Relaxed structures: Zr3Ti3Ge2Si

In Zr3Ti3Ge2Si, a fraction x of the Zr atoms was replaced by Nb. Every composition used one cell of 9 atoms with 3 of these sites, and the atoms and the lattice relaxed.

Zr3Ti3Ge2Si (P-62m), relaxed in PBEsol (VASP):
{"group": "P-62m", "cell": {"a": 7.005, "c": 3.705}, "sites": [["Ge", "2d", "1/3", "2/3", 0.5], ["Si", "1a", 0, 0, 0], ["Ti", "3g", 0, 0.7557, 0.5], ["Zr", "3f", 0, 0.4038, 0]]}

Zr2NbTi3Ge2Si (Amm2), relaxed in PBEsol (VASP):
{"group": "Amm2", "cell": {"a": 3.657, "b": 11.981, "c": 6.943}, "sites": [["Ge", "4e", 0.5, 0.1626, 0.4976], ["Nb", "2a", 0, 0, 0.4017], ["Si", "2a", 0, 0, 0.0055], ["Ti", "2b", 0.5, 0, 0.7548], ["Ti", "4e", 0.5, 0.1238, 0.1245], ["Zr", "4d", 0, 0.203, 0.7969]]}

ZrNb2Ti3Ge2Si (Amm2), relaxed in PBEsol (VASP):
{"group": "Amm2", "cell": {"a": 3.621, "b": 11.918, "c": 6.824}, "sites": [["Ge", "4e", 0.5, 0.17, 0.4981], ["Nb", "4d", 0, 0.2028, 0.2004], ["Si", "2a", 0, 0, 0.0055], ["Ti", "2b", 0.5, 0, 0.2513], ["Ti", "4e", 0.5, 0.124, 0.8774], ["Zr", "2a", 0, 0, 0.5914]]}

Nb3Ti3Ge2Si (P-62m), relaxed in PBEsol (VASP):
{"group": "P-62m", "cell": {"a": 6.803, "c": 3.565}, "sites": [["Ge", "2d", "1/3", "2/3", 0.5], ["Nb", "3f", 0, 0.4107, 0], ["Si", "1a", 0, 0, 0], ["Ti", "3g", 0, 0.7495, 0.5]]}
